Relaxed structures from a DFT study of La on Ga's site in GaSb (F-43m)

They can include metastable forms and reference structures, such as a clean host or a free molecule. Learned potentials proposed many of the starting structures, and made any amorphous part.

A periodic cell (Ga26LaSb27), relaxed in r2SCAN+rVV10:
54
Lattice="9.157 0 -9.157 0 9.157 -9.157 9.157 9.157 0" pbc="T T T"
Ga 15.182 15.198 -18.107
Sb 10.298 10.343 -17.171
Sb 13.586 13.596 -16.817
Sb 16.702 16.703 -16.443
Ga 12.024 9.232 -15.448
Ga 9.165 12.02 -15.443
Ga 15.235 12.208 -15.278
Ga 9.211 6.043 -15.133
Ga 6.042 9.202 -15.133
Sb 13.612 10.681 -13.859
Sb 10.653 13.601 -13.877
Sb 13.709 16.751 -13.751
Sb 10.723 7.671 -13.717
Sb 7.648 10.724 -13.696
Sb 16.769 13.709 -13.734
Ga 3.174 9.203 -12.256
Ga 9.377 15.21 -12.275
Ga 9.216 3.174 -12.231
Ga 6.111 6.103 -12.206
Ga 12.278 6.181 -12.167
Ga 9.163 9.156 -12.195
Ga 15.227 9.418 -12.246
Ga 12.194 12.207 -12.235
Ga 6.155 12.288 -12.162
Sb 10.742 4.636 -10.658
Sb 7.634 7.632 -10.68
Sb 4.622 10.728 -10.663
Sb 10.692 10.695 -10.672
Sb 16.779 10.991 -10.688
Sb 13.74 13.709 -10.704
Sb 11.024 16.717 -10.736
Sb 13.808 7.707 -10.624
Sb 7.695 13.805 -10.62
Ga 2.866 12.016 -9.152
Ga 6.081 3.175 -9.094
Ga 3.195 6.043 -9.097
Ga 9.173 6.125 -9.143
Ga 6.123 9.16 -9.148
Ga 12.235 9.209 -9.111
Ga 9.204 12.224 -9.112
Sb 7.66 4.637 -7.572
Sb 4.606 7.676 -7.584
Sb 10.697 7.662 -7.617
Sb 7.646 10.699 -7.619
Sb 13.769 10.73 -7.589
Sb 10.723 13.766 -7.595
Ga 3.095 3.094 -6.06
Ga 12.184 6.062 -6.127
Ga 9.208 9.213 -6.077
Ga 6.159 6.184 -6.032
Sb 4.623 4.641 -4.538
Sb 7.699 7.709 -4.501
Sb 10.726 10.731 -4.539
La 8.176 8.115 -0.97

A periodic cell (Ga26LaSb27, charge +2), relaxed in r2SCAN+rVV10:
54
Lattice="9.157 0 -9.157 0 9.157 -9.157 9.157 9.157 0" pbc="T T T"
Sb 10.502 10.451 -16.983
Sb 13.64 13.604 -16.803
Sb 16.152 16.69 -16.168
Ga 12.172 9.249 -15.307
Ga 15.252 12.213 -15.25
Ga 9.052 6.169 -15.087
Sb 10.666 13.589 -13.854
Sb 10.69 7.705 -13.711
Sb 13.738 10.681 -13.742
Sb 16.797 13.621 -13.65
Sb 13.716 16.628 -13.729
Sb 7.665 10.802 -13.596
Ga 12.191 6.147 -12.191
Ga 9.159 9.163 -12.152
Ga 15.298 9.242 -12.176
Ga 12.226 12.213 -12.233
Ga 9.156 2.953 -12.107
Ga 6.178 6.039 -12.141
Sb 11.337 16.639 -11.361
Sb 10.694 4.562 -10.7
Sb 7.661 7.614 -10.661
Sb 13.715 7.695 -10.687
Sb 10.68 10.745 -10.678
Sb 13.837 13.605 -10.683
Sb 4.736 10.814 -10.63
Sb 7.722 13.963 -10.597
Sb 16.959 10.475 -10.524
Ga 3.246 6.151 -9.263
Ga 9.161 6.04 -9.162
Ga 6.176 9.158 -9.153
Ga 12.159 9.159 -9.16
Ga 15.375 12.096 -9.16
Ga 9.172 12.266 -9.153
La 9.141 16.956 -9.205
Ga 15.092 6.136 -9.063
Sb 10.659 7.614 -7.663
Sb 13.577 10.83 -7.684
Sb 10.588 14.007 -7.734
Sb 7.622 4.558 -7.631
Sb 4.611 7.703 -7.629
Sb 7.652 10.745 -7.637
Ga 9.139 2.918 -6.235
Ga 2.983 3.319 -6.179
Ga 12.136 6.027 -6.184
Ga 9.165 9.154 -6.157
Ga 6.129 6.139 -6.132
Ga 5.818 0.452 -5.846
Sb 10.633 10.832 -4.739
Sb 4.579 4.688 -4.583
Sb 7.63 7.693 -4.607
Ga 3.28 0.477 -3.285
Ga 9.248 6.119 -3.247
Ga 6.166 3.291 -2.998
Ga 2.936 2.936 -0.01

A periodic cell (Ga26LaSb27, charge -2), relaxed in r2SCAN+rVV10:
54
Lattice="9.157 0 -9.157 0 9.157 -9.157 9.157 9.157 0" pbc="T T T"
Ga 15.281 15.347 -18.137
Sb 10.322 10.572 -17.082
Sb 13.712 13.709 -16.8
Sb 16.845 16.826 -16.537
Ga 11.988 9.27 -15.45
Ga 15.361 12.379 -15.183
Ga 6.113 9.167 -15.125
Ga 18.276 15.15 -15.143
Sb 13.585 10.779 -13.953
Sb 10.68 7.667 -13.762
Sb 10.658 13.738 -13.813
Sb 7.634 10.762 -13.652
Sb 13.881 16.647 -13.715
Sb 17.115 13.471 -13.499
Ga 3.259 9.147 -12.392
Ga 15.023 9.327 -12.32
Ga 12.174 6.107 -12.199
Ga 9.152 9.144 -12.19
Ga 12.206 12.258 -12.238
Ga 15.435 15.08 -12.239
Ga 9.302 15.338 -12.226
Sb 16.292 11.405 -11.228
Sb 10.552 4.523 -10.808
Sb 10.977 16.83 -10.785
Sb 7.599 7.634 -10.674
Sb 13.73 7.642 -10.66
Sb 10.683 10.723 -10.696
Sb 4.535 10.772 -10.671
Sb 13.761 13.725 -10.661
Sb 7.698 13.89 -10.618
Ga 3.133 6.111 -9.193
Ga 9.134 6.056 -9.183
Ga 6.101 9.24 -9.17
Ga 12.052 3.089 -9.111
Ga 12.179 9.171 -9.147
Ga 9.207 12.272 -9.129
Ga 15.159 12.185 -9.036
Sb 10.648 7.61 -7.652
Sb 7.573 4.618 -7.59
Sb 4.551 7.733 -7.636
Sb 7.633 10.769 -7.624
Sb 10.724 13.843 -7.632
Sb 13.705 10.629 -7.542
Ga 9.147 3.002 -6.168
Ga 3.077 3.113 -6.117
Ga 12.235 6.128 -6.127
Ga 6.104 6.228 -6.069
Ga 9.206 9.232 -6.124
Sb 4.605 4.644 -4.565
Sb 10.766 10.715 -4.603
Sb 7.649 7.766 -4.531
Ga 6.128 3.172 -2.954
Ga 0.793 1.842 -2.039
La 8.27 8.778 -0.946

A periodic cell (Ga26LaSb27, charge -1, atomic moments summing to 0.5 μB), relaxed in r2SCAN+rVV10:
54
Lattice="9.157 0 -9.157 0 9.157 -9.157 9.157 9.157 0" pbc="T T T"
Ga 12.026 12.03 -18.303
Ga 15.122 15.194 -18.1
Sb 10.294 10.366 -17.174
Sb 13.603 13.56 -16.788
Sb 16.759 16.768 -16.575
Ga 12.042 9.289 -15.429
Ga 9.166 12.033 -15.442
Ga 12.199 15.195 -15.273
Ga 9.172 6.087 -15.167
Ga 6.064 9.159 -15.173
Ga 15.256 12.187 -15.243
Sb 10.686 13.559 -13.868
Sb 13.673 10.658 -13.799
Sb 10.718 7.68 -13.735
Sb 7.639 10.708 -13.715
Sb 16.78 13.72 -13.726
Sb 13.715 16.747 -13.749
Ga 9.385 15.19 -12.339
Ga 9.212 3.164 -12.211
Ga 6.114 6.105 -12.197
Ga 12.257 6.186 -12.18
Ga 3.139 9.161 -12.239
Ga 9.167 9.16 -12.198
Ga 15.306 9.462 -12.163
Ga 12.229 12.186 -12.216
Ga 6.137 12.259 -12.178
Sb 10.751 4.639 -10.674
Sb 7.642 7.633 -10.67
Sb 4.602 10.711 -10.67
Sb 10.695 10.691 -10.659
Sb 13.741 13.723 -10.688
Sb 10.891 16.773 -10.699
Sb 13.722 7.693 -10.6
Sb 7.674 13.78 -10.642
Sb 16.996 10.99 -10.475
Ga 6.1 3.163 -9.104
Ga 3.145 6.089 -9.135
Ga 9.172 6.101 -9.142
Ga 6.119 9.161 -9.143
Ga 12.214 9.19 -9.085
Ga 9.197 12.229 -9.116
Sb 7.638 4.638 -7.563
Sb 10.703 7.631 -7.609
Sb 4.583 7.682 -7.591
Sb 7.66 10.691 -7.614
Sb 13.768 10.723 -7.593
Sb 10.712 13.782 -7.599
Ga 3.088 3.094 -6.069
Ga 6.139 6.189 -6.052
Ga 9.233 9.189 -6.093
Sb 7.727 7.687 -4.581
Sb 4.616 4.647 -4.541
Sb 10.725 10.725 -4.541
La 7.911 7.965 -1.241

A periodic cell (Ga26LaSb27, charge +1, atomic moments summing to 0.6 μB), relaxed in r2SCAN+rVV10:
54
Lattice="9.157 0 -9.157 0 9.157 -9.157 9.157 9.157 0" pbc="T T T"
Sb 10.511 10.484 -16.981
Sb 13.625 13.656 -16.79
Sb 16.258 16.551 -16.25
Ga 12.173 9.262 -15.304
Ga 15.252 12.251 -15.254
Ga 9.123 6.108 -15.102
Sb 10.677 13.64 -13.868
Sb 10.692 7.706 -13.72
Sb 13.731 10.718 -13.742
Sb 7.667 10.792 -13.666
Sb 13.712 16.828 -13.736
Sb 16.775 13.673 -13.635
Ga 6.106 6.128 -12.2
Ga 12.192 6.156 -12.189
Ga 9.145 9.181 -12.182
Ga 15.29 9.266 -12.178
Ga 12.217 12.252 -12.225
Ga 9.128 3.003 -12.113
Sb 11.349 16.401 -11.332
Sb 10.682 4.591 -10.686
Sb 7.636 7.641 -10.681
Sb 13.726 7.699 -10.686
Sb 10.685 10.734 -10.692
Sb 13.847 13.651 -10.685
Sb 4.659 10.803 -10.638
Sb 7.679 13.865 -10.625
Sb 16.948 10.528 -10.533
La 9.17 17.063 -9.283
Ga 6.214 2.986 -9.175
Ga 3.218 6.076 -9.158
Ga 9.156 6.1 -9.163
Ga 6.136 9.179 -9.169
Ga 12.182 9.183 -9.153
Ga 9.159 12.225 -9.154
Ga 12.097 2.978 -9.141
Ga 15.112 6.092 -9.119
Sb 13.651 10.81 -7.681
Sb 10.611 13.884 -7.681
Sb 7.633 4.591 -7.633
Sb 10.669 7.649 -7.649
Sb 4.602 7.702 -7.621
Sb 7.626 10.729 -7.626
Ga 9.169 2.958 -6.233
Ga 3.024 3.223 -6.135
Ga 6.132 6.149 -6.117
Ga 12.189 6.121 -6.13
Ga 9.172 9.183 -6.13
Ga 5.95 0.319 -5.972
Sb 10.632 10.818 -4.66
Sb 4.576 4.682 -4.581
Sb 7.634 7.702 -4.584
Ga 3.154 0.335 -3.166
Ga 9.182 6.065 -3.216
Ga 6.126 3.208 -3.037

A periodic cell (Ga26LaSb27, charge +2), relaxed in r2SCAN+rVV10:
54
Lattice="9.157 0 -9.157 0 9.157 -9.157 9.157 9.157 0" pbc="T T T"
Sb 10.454 10.369 -17.006
Sb 13.607 13.521 -16.814
Sb 16.098 16.608 -16.157
Ga 9.145 12.027 -15.408
Ga 12.167 9.24 -15.311
Ga 15.249 12.183 -15.229
Ga 9.058 6.172 -15.083
Sb 10.659 13.541 -13.845
Sb 13.745 16.611 -13.783
Sb 10.709 7.691 -13.701
Sb 13.745 10.634 -13.727
Sb 16.805 13.613 -13.65
Sb 7.662 10.769 -13.609
Ga 12.214 6.14 -12.169
Ga 9.165 9.143 -12.15
Ga 12.24 12.18 -12.224
Ga 9.173 2.976 -12.102
Ga 6.171 6.032 -12.143
Ga 15.338 9.253 -12.142
Sb 11.265 16.661 -11.321
Sb 10.71 4.558 -10.674
Sb 7.66 7.6 -10.654
Sb 13.751 7.688 -10.671
Sb 10.689 10.717 -10.668
Sb 4.7 10.756 -10.654
Sb 13.801 13.633 -10.674
Sb 7.698 13.889 -10.607
Sb 16.955 10.532 -10.506
Ga 3.205 6.181 -9.252
Ga 6.206 2.998 -9.161
Ga 2.893 12.008 -9.176
La 9.032 16.95 -9.237
Ga 9.173 6.043 -9.144
Ga 15.058 6.047 -9.072
Ga 6.166 9.144 -9.144
Ga 12.185 9.147 -9.144
Ga 9.168 12.231 -9.143
Sb 13.58 10.861 -7.699
Sb 10.563 14.003 -7.74
Sb 7.641 4.56 -7.608
Sb 10.676 7.61 -7.641
Sb 4.614 7.686 -7.607
Sb 7.648 10.716 -7.618
Ga 2.967 3.323 -6.184
Ga 12.131 5.974 -6.183
Ga 6.15 6.142 -6.102
Ga 9.175 9.146 -6.128
Ga 5.854 0.447 -5.922
Sb 10.642 10.834 -4.722
Sb 4.578 4.68 -4.583
Sb 7.652 7.683 -4.563
Ga 3.283 0.397 -3.33
Ga 9.251 6.061 -3.228
Ga 6.133 3.232 -3.015

A periodic cell (Ga26LaSb27, charge +1, atomic moments summing to 0.6 μB), relaxed in r2SCAN+rVV10:
54
Lattice="9.157 0 -9.157 0 9.157 -9.157 9.157 9.157 0" pbc="T T T"
Sb 10.413 10.385 -17.007
Sb 13.551 13.546 -16.793
Sb 16.121 16.337 -16.102
Ga 12.155 9.251 -15.331
Ga 15.26 12.231 -15.248
Ga 9.192 6.103 -15.125
Sb 13.721 10.698 -13.754
Sb 10.68 13.643 -13.837
Sb 13.749 16.797 -13.813
Sb 10.719 7.697 -13.703
Sb 7.667 10.767 -13.679
Sb 16.805 13.674 -13.663
Ga 9.267 15.253 -12.31
Ga 9.18 3.045 -12.15
Ga 6.132 6.142 -12.229
Ga 12.235 6.146 -12.175
Ga 9.155 9.173 -12.186
Ga 15.304 9.284 -12.182
Ga 12.227 12.237 -12.221
Sb 11.13 16.688 -11.042
Sb 10.704 4.601 -10.669
Sb 7.64 7.646 -10.681
Sb 13.775 7.692 -10.652
Sb 4.641 10.748 -10.671
Sb 10.694 10.723 -10.691
Sb 13.809 13.721 -10.729
Sb 16.88 10.697 -10.578
Sb 7.69 13.826 -10.641
La 8.635 17.128 -9.384
Ga 6.156 3.101 -9.181
Ga 3.213 6.133 -9.188
Ga 9.157 6.11 -9.16
Ga 6.141 9.18 -9.16
Ga 15.057 5.962 -9.105
Ga 12.196 9.181 -9.146
Ga 9.181 12.224 -9.141
Sb 13.652 10.838 -7.702
Sb 10.653 13.894 -7.713
Sb 7.645 4.611 -7.614
Sb 4.622 7.695 -7.607
Sb 10.673 7.651 -7.644
Sb 7.642 10.723 -7.624
Ga 9.175 2.948 -6.237
Ga 5.991 0.315 -6.062
Ga 3.017 3.225 -6.14
Ga 12.171 6.086 -6.144
Ga 6.156 6.171 -6.084
Ga 9.181 9.189 -6.113
Sb 4.591 4.67 -4.585
Sb 10.675 10.795 -4.648
Sb 7.674 7.697 -4.54
Ga 3.209 0.235 -3.237
Ga 6.118 3.174 -3.043
Ga 2.869 2.867 -0.015

A periodic cell (Ga26LaSb27, charge +1, atomic moments summing to 0.6 μB), relaxed in r2SCAN+rVV10:
54
Lattice="9.157 0 -9.157 0 9.157 -9.157 9.157 9.157 0" pbc="T T T"
Sb 10.637 10.878 -16.867
Sb 13.71 13.728 -16.781
Sb 16.306 16.581 -16.428
Ga 12.182 9.347 -15.313
Ga 15.261 12.227 -15.267
Ga 18.189 15.176 -15.131
Sb 10.625 7.713 -13.829
Sb 10.721 13.729 -13.798
Sb 13.783 10.691 -13.712
Sb 7.655 10.813 -13.714
Sb 13.772 16.797 -13.718
Sb 16.795 13.581 -13.592
Ga 12.171 6.191 -12.287
Ga 6.145 6.088 -12.185
Ga 9.134 9.209 -12.235
Ga 12.229 12.23 -12.238
Ga 15.377 9.252 -12.125
Sb 11.091 16.572 -11.184
Sb 10.67 4.644 -10.748
Sb 7.64 7.67 -10.702
Sb 13.701 7.701 -10.741
Sb 10.68 10.725 -10.715
Sb 4.638 10.822 -10.686
Sb 13.907 13.57 -10.694
Sb 7.67 13.872 -10.682
Sb 17.11 10.341 -10.395
Ga 12.376 15.17 -9.29
Ga 6.303 2.876 -9.165
Ga 12.21 3.168 -9.203
Ga 9.158 6.132 -9.183
Ga 15.127 6.112 -9.213
Ga 6.11 9.21 -9.207
Ga 12.188 9.182 -9.18
Ga 9.13 12.234 -9.209
La 0.645 8.057 -8.549
Sb 7.591 4.646 -7.674
Sb 4.516 7.721 -7.71
Sb 10.685 7.653 -7.662
Sb 7.629 10.723 -7.656
Sb 13.683 10.751 -7.672
Sb 10.63 13.823 -7.709
Ga 6.057 6.194 -6.169
Ga 9.17 9.182 -6.154
Ga 3.04 3.178 -6.145
Ga 9.137 3.167 -6.139
Ga 12.222 6.159 -6.128
Ga 5.997 0.23 -5.984
Sb 10.673 10.752 -4.654
Sb 4.569 4.676 -4.617
Sb 7.609 7.7 -4.641
Ga 3.202 0.237 -3.176
Ga 9.148 6.12 -3.216
Ga 6.132 3.21 -3.063
Ga 0.017 2.888 -2.888

A periodic cell (Ga26LaSb27), relaxed in r2SCAN+rVV10:
54
Lattice="9.157 0 -9.157 0 9.157 -9.157 9.157 9.157 0" pbc="T T T"
Ga 11.975 11.985 -18.294
Ga 15.047 15.069 -18.26
Sb 10.286 10.358 -17.062
Sb 13.524 13.539 -16.798
Sb 16.284 16.304 -16.215
Ga 12.076 9.265 -15.391
Ga 9.182 12.099 -15.382
Ga 15.254 12.226 -15.261
Sb 13.667 10.701 -13.799
Sb 10.662 13.677 -13.818
Sb 13.71 16.845 -13.767
Sb 10.722 7.699 -13.718
Sb 7.649 10.741 -13.707
Sb 16.84 13.719 -13.749
Ga 6.154 6.159 -12.287
Ga 9.188 3.141 -12.201
Ga 12.245 6.161 -12.174
Ga 3.119 9.197 -12.23
Ga 9.156 9.177 -12.193
Ga 15.268 9.377 -12.191
Ga 12.214 12.243 -12.223
Ga 9.325 15.267 -12.216
Sb 13.793 13.778 -10.761
Sb 7.638 7.649 -10.678
Sb 10.694 10.72 -10.683
Sb 10.957 16.74 -10.69
Sb 10.719 4.623 -10.643
Sb 13.777 7.714 -10.638
Sb 4.586 10.713 -10.648
Sb 16.791 10.936 -10.637
Sb 7.68 13.779 -10.644
Ga 6.09 3.221 -9.137
Ga 3.243 6.086 -9.138
Ga 9.171 6.141 -9.135
Ga 6.129 9.178 -9.141
Ga 12.21 9.213 -9.114
Ga 9.196 12.226 -9.111
Sb 13.731 10.802 -7.652
Sb 10.766 13.786 -7.659
Sb 7.656 4.654 -7.567
Sb 4.616 7.7 -7.569
Sb 10.688 7.676 -7.602
Sb 7.652 10.707 -7.606
Ga 6.03 0.153 -6.059
Ga 3.078 3.121 -6.056
Ga 12.2 6.096 -6.11
Ga 9.2 9.221 -6.051
Ga 0.132 6.066 -6.031
Ga 6.173 6.211 -6.02
Sb 4.62 4.657 -4.545
Sb 7.697 7.729 -4.46
Sb 10.718 10.747 -4.526
Ga 6.111 3.104 -3.017
La 8.213 8.155 -0.532

A periodic cell (Ga63LaSb64), relaxed in r2SCAN+rVV10:
128
Lattice="-12.2093 0 12.2093 0 12.2093 12.2093 -12.2093 12.2093 0" pbc="T T T"
Ga -6.095 6.091 0.014
Ga -9.017 9.052 0.045
Ga -6.096 3.067 3.077
Ga -9.136 6.11 3.076
Ga -12.171 9.052 3.194
Ga -15.364 12.236 3.194
Sb -4.564 4.597 4.6
Sb -7.613 7.648 4.599
Sb -10.66 10.697 4.589
Sb -13.729 13.754 4.595
Ga -0.01 6.013 6.024
Ga -6.182 12.204 6.03
Ga -9.134 3.066 6.117
Ga -12.199 6.089 6.117
Ga -6.088 6.121 6.123
Ga -9.145 9.168 6.125
Ga -18.315 12.207 6.11
Ga -12.217 12.198 6.106
Ga -9.181 15.238 6.059
Ga -15.253 15.275 6.13
Sb -7.611 4.598 7.648
Sb -10.682 7.631 7.633
Sb -13.738 10.679 7.634
Sb -16.788 13.734 7.633
Sb -10.685 13.732 7.627
Sb -4.557 7.655 7.654
Sb -7.614 10.691 7.652
Sb -13.729 16.804 7.658
Ga -12.167 3.182 9.08
Ga -21.231 12.238 9.065
Ga -6.135 15.266 9.149
Ga -9.147 18.28 9.15
Ga -15.265 6.108 9.157
Ga -9.135 6.133 9.168
Ga -12.212 9.15 9.158
Ga -6.055 9.191 9.19
Ga -15.264 12.203 9.156
Ga -9.161 12.212 9.162
Ga -18.29 15.276 9.168
Ga -12.203 15.252 9.162
Ga -15.232 18.363 9.19
Sb -10.647 4.599 10.698
Sb -13.735 7.629 10.685
Sb -7.608 7.657 10.696
Sb -16.786 10.679 10.683
Sb -10.685 10.682 10.684
Sb -4.51 10.728 10.732
Sb -13.736 13.732 10.684
Sb -7.631 13.734 10.691
Sb -19.824 13.756 10.694
Sb -16.764 16.803 10.693
Sb -10.681 16.783 10.69
Sb -13.689 19.905 10.734
La -0.927 11.235 11.294
Ga -6.193 6.009 12.201
Ga -12.213 6.1 12.207
Ga -15.262 9.151 12.209
Ga -9.16 9.16 12.217
Ga -18.315 12.197 12.205
Ga -12.207 12.208 12.213
Ga -6.097 12.23 12.237
Ga -21.539 15.081 12.239
Ga -15.257 15.252 12.218
Ga -9.147 15.266 12.223
Ga -12.187 18.31 12.235
Ga -15.342 3.181 12.255
Ga -15.333 21.299 12.402
Sb -23.242 13.399 13.39
Sb -16.787 7.632 13.74
Sb -10.685 7.628 13.735
Sb -13.736 10.682 13.736
Sb -7.632 10.688 13.74
Sb -16.792 13.732 13.735
Sb -10.679 13.738 13.741
Sb -19.953 16.675 13.69
Sb -13.731 16.783 13.741
Sb -13.722 4.598 13.773
Sb -19.831 10.698 13.765
Sb -4.571 13.754 13.76
Sb -7.623 16.791 13.755
Sb -16.896 19.73 13.768
Sb -10.666 19.84 13.757
Sb -13.858 22.764 14.111
Ga -21.535 12.261 15.095
Ga -24.391 15.083 15.094
Ga -18.363 15.238 15.239
Ga -21.398 18.252 15.235
Ga -15.253 6.132 15.285
Ga -6.147 9.13 15.272
Ga -18.294 9.168 15.278
Ga -12.203 9.16 15.261
Ga -15.257 12.213 15.261
Ga -9.148 12.217 15.272
Ga -12.197 15.265 15.273
Ga -15.273 18.278 15.275
Sb -19.938 13.697 16.692
Sb -22.942 16.677 16.682
Sb -13.725 7.656 16.812
Sb -16.767 10.693 16.808
Sb -10.681 10.688 16.789
Sb -13.729 13.735 16.79
Sb -7.622 13.744 16.799
Sb -16.829 16.761 16.77
Sb -10.666 16.791 16.799
Sb -19.871 19.785 16.764
Sb -13.755 19.773 16.837
Sb -16.848 22.854 16.83
Ga -9.152 9.132 18.278
Ga -12.183 12.23 18.325
Ga -15.272 15.266 18.286
Ga -18.323 18.3 18.309
Ga -15.263 21.352 18.326
Ga -15.23 9.191 18.366
Sb -22.864 19.735 19.742
Sb -16.877 13.764 19.753
Sb -19.862 16.762 19.805
Sb -13.759 16.814 19.8
Sb -16.796 19.827 19.835
Sb -19.805 22.856 19.787
Sb -13.689 10.729 19.912
Sb -10.661 13.753 19.852
Ga -15.304 12.41 21.326
Ga -24.229 21.306 21.306
Ga -18.305 21.353 21.368
Sb -13.809 14.075 22.822
Sb -22.525 22.771 22.787
Sb -16.832 16.814 22.872
Sb -19.793 19.774 22.877

A periodic cell (Ga63LaSb64, charge +2), relaxed in r2SCAN+rVV10:
128
Lattice="-12.2093 0 12.2093 0 12.2093 12.2093 -12.2093 12.2093 0" pbc="T T T"
Ga -6.037 6.037 0.017
Ga -9.172 6.245 3.044
Ga -6.166 3.14 3.065
Ga -12.273 9.178 3.188
Ga -3.302 0.3 3.292
Sb -4.594 4.615 4.59
Sb -7.624 7.707 4.592
Sb -10.681 10.736 4.603
Sb -13.72 13.82 4.666
Ga -0.023 6.026 6.029
Ga -6.122 0.078 6.112
Ga -9.153 3.144 6.053
Ga -6.11 6.151 6.107
Ga -9.179 9.181 6.132
Ga -12.229 12.216 6.145
Ga -6.106 12.199 6.106
Ga -9.162 15.25 6.1
Ga -3.073 3.132 6.16
Ga -12.207 6.051 6.175
Ga -15.253 9.151 6.15
Sb -7.627 4.617 7.627
Sb -10.693 7.629 7.646
Sb -4.595 7.705 7.624
Sb -7.653 10.714 7.649
Sb -16.786 13.759 7.648
Sb -10.7 13.765 7.648
Sb -13.74 10.685 7.663
Sb -13.747 16.853 7.683
Ga -8.945 0.325 8.944
Ga -6.054 3.142 9.151
Ga -15.253 6.092 9.176
Ga -9.172 6.104 9.171
Ga -3.045 6.242 9.169
Ga -18.279 9.148 9.177
Ga -12.212 9.149 9.178
Ga -6.135 9.181 9.175
Ga -15.264 12.221 9.17
Ga -9.178 12.241 9.176
Ga -12.227 15.286 9.173
Ga -6.104 15.25 9.158
Sb -10.69 4.551 10.688
Sb -13.73 7.618 10.696
Sb -7.644 7.628 10.692
Sb -16.769 10.682 10.693
Sb -10.687 10.687 10.687
Sb -4.606 10.734 10.678
Sb -13.736 13.746 10.691
Sb -19.756 13.832 10.72
Sb -7.651 13.766 10.697
Sb -10.692 16.818 10.688
Sb -16.74 16.864 10.685
Sb -13.683 19.985 10.741
Ga -6.178 6.041 12.203
Ga -12.214 6.074 12.211
Ga -15.247 9.147 12.215
Ga -9.179 9.146 12.211
Ga -21.223 9.162 12.161
Ga -18.281 12.216 12.204
Ga -12.212 12.207 12.21
Ga -6.149 12.216 12.225
Ga -21.46 15.187 12.248
Ga -15.251 15.288 12.203
Ga -9.177 15.287 12.223
Ga -12.215 18.348 12.212
La -12.216 23.145 12.181
Ga -3.198 9.171 12.273
Sb -23.048 13.534 13.586
Sb -13.737 4.552 13.737
Sb -16.78 7.628 13.734
Sb -10.698 7.616 13.73
Sb -19.822 10.735 13.749
Sb -13.735 10.688 13.735
Sb -7.663 10.683 13.736
Sb -10.692 13.745 13.734
Sb -16.775 13.765 13.729
Sb -4.672 13.826 13.712
Sb -19.901 16.722 13.74
Sb -13.737 16.819 13.737
Sb -7.689 16.86 13.74
Sb -10.743 19.982 13.683
Sb -16.875 19.765 13.754
Sb -14.307 22.726 14.302
Ga -12.215 9.146 15.246
Ga -6.153 9.147 15.249
Ga -18.29 9.18 15.248
Ga -15.245 12.239 15.246
Ga -21.405 12.287 15.231
Ga -24.398 15.177 15.175
Ga -15.257 6.102 15.257
Ga -9.179 6.086 15.251
Ga -9.17 12.22 15.26
Ga -18.321 15.256 15.265
Ga -12.199 15.291 15.251
Ga -15.276 18.314 15.277
Sb -22.9 16.712 16.73
Sb -10.688 16.868 16.743
Sb -13.734 7.629 16.779
Sb -16.77 10.711 16.772
Sb -10.692 10.682 16.766
Sb -19.838 13.729 16.791
Sb -13.727 13.767 16.773
Sb -7.653 13.764 16.779
Sb -16.795 16.778 16.794
Sb -19.856 19.811 16.784
Sb -13.756 19.774 16.869
Sb -16.858 22.851 16.853
Ga -9.181 9.142 18.274
Ga -15.248 9.178 18.294
Ga -12.204 12.215 18.276
Ga -15.264 15.257 18.319
Ga -18.32 18.302 18.318
Sb -22.887 19.745 19.747
Sb -13.748 10.736 19.821
Sb -16.791 13.73 19.837
Sb -10.721 13.829 19.752
Sb -19.844 16.77 19.84
Sb -19.81 22.853 19.803
Sb -13.741 16.731 19.893
Sb -16.788 19.815 19.851
Ga -12.156 9.156 21.211
Ga -15.232 12.287 21.406
Ga -12.248 15.195 21.448
Ga -21.36 18.309 21.359
Sb -22.297 22.677 22.293
Sb -16.741 16.721 22.894
Sb -19.755 19.756 22.884
Sb -13.594 13.555 23.043
Ga -15.186 15.192 24.394
